Relaxed structures: Mg6PAs3

In Mg6PAs3, every Mg atom was replaced by Ca, Zn, Hg or Pb. Each began in the structure of Mg6PAs3, and the atoms and the lattice relaxed within its symmetry.

Hg6PAs3 (R-3m), unstable to distortion according to a learned potential, relaxed in PBEsol (doubtful):
{"group": "R-3m", "cell": {"a": 8.706, "c": 11.686}, "sites": [["As", "9d", 0, 0.5, 0.5], ["Hg", "18h", 0.0165, 0.5082, 0.2638], ["P", "3b", 0, 0, 0.5]]}
